Relaxed structures: HfSnO4

The amount of N in HfSnO4 was varied, by putting it in place of one O atom (next to 2 Hf and 1 Sn) in cells of 24 and 12 atoms. In each cell the atoms and the lattice relaxed.

HfSnO4 (I41md), relaxed in r2SCAN+rVV10 (VASP):
{"group": "I4_1md", "cell": {"a": 6.756, "c": 6.419}, "sites": [["Hf", "4a", 0, 0, 0.0019], ["O", "8b", 0, 0.1951, 0.7489], ["O", "8b", 0, 0.1953, 0.2509], ["Sn", "4a", 0, 0, 0.4984]]}

N substituting for O (next to 2 Hf and 1 Sn) in HfSnO4 (I41md), 6.25% N, spin-polarized, relaxed in PBEsol (VASP):
24
Lattice="-0.0178 0 -6.4311 6.8361 0 0.0188 0 -6.7922 0" pbc="T T T"
O 2.056 -3.396 -6.417
O 1.342 0 -6.362
Sn 3.437 0 -6.41
O 3.426 -5.46 -4.814
O 6.813 -4.706 -4.814
Hf 3.41 -3.396 -4.834
O 6.813 -2.087 -4.814
O 3.426 -1.332 -4.814
Sn 6.786 0 -4.781
Sn -0.009 -3.396 -3.216
O 2.078 -3.396 -3.221
O 4.737 -3.396 -3.204
O 1.323 0 -3.224
Hf 3.355 0 -3.226
N 5.477 0 -3.162
O 3.372 -5.469 -1.598
O 0.002 -4.728 -1.623
Sn 3.403 -3.396 -1.591
O 0.002 -2.064 -1.623
O 3.372 -1.323 -1.598
Hf 0.095 0 -1.578
O 4.754 -3.396 -0.005
Hf 6.829 -3.396 0
O 5.52 0 -0.02

N substituting for O (next to 2 Hf and 1 Sn) in HfSnO4 (I41md), 12.5% N, spin-polarized, relaxed in PBEsol (VASP):
12
Lattice="3.4278 3.4021 -3.1956 -3.4664 -3.4021 -3.2364 -3.4278 3.4021 3.1956" pbc="T T T"
Sn -0.068 0 -4.804
N -1.389 0 -3.186
O -2.098 3.402 -3.171
O -3.498 -1.312 -1.637
O -3.498 1.312 -1.637
O 0.009 2.064 -1.626
O 0.009 4.74 -1.626
Sn -3.409 0 -0.02
O -1.328 0 -0.047
O -2.103 3.402 -0.036
Hf -0.064 3.402 -0.025
Hf -3.341 3.402 1.614

N substituting for O (next to 2 Hf and 1 Sn) in HfSnO4 (I41md), 12.5% N, spin-polarized, relaxed in r2SCAN+rVV10 (VASP):
12
Lattice="3.4232 3.3866 -3.1943 -3.4557 -3.3866 -3.2285 -3.4232 3.3866 3.1943" pbc="T T T"
Sn -0.052 0 -4.804
N -1.381 0 -3.192
O -2.084 3.387 -3.163
O -3.489 -1.311 -1.623
O -3.489 1.311 -1.623
O 0.006 2.057 -1.63
O 0.006 4.716 -1.63
Sn -3.399 0 -0.018
O -1.326 0 -0.035
O -2.101 3.387 -0.038
Hf -0.07 3.387 -0.022
Hf -3.34 3.387 1.618
